Relaxed structures: AgBiCr2O8

In AgBiCr2O8, a fraction x of the Cr atoms was replaced by Mo. Every composition used one cell of 12 atoms with 2 of these sites, and the atoms and the lattice relaxed.

AgBiCr2O8 (I-4), relaxed in PBE (Quantum ESPRESSO):
{"group": "I-4", "cell": {"a": 5.129, "c": 11.828}, "sites": [["Ag", "2c", 0, 0.5, 0.25], ["Bi", "2b", 0, 0, 0.5], ["Cr", "2a", 0, 0, 0], ["Cr", "2d", 0, 0.5, 0.75], ["O", "8g", 0.1217, 0.2603, 0.6705], ["O", "8g", 0.1306, 0.7572, 0.075]]}
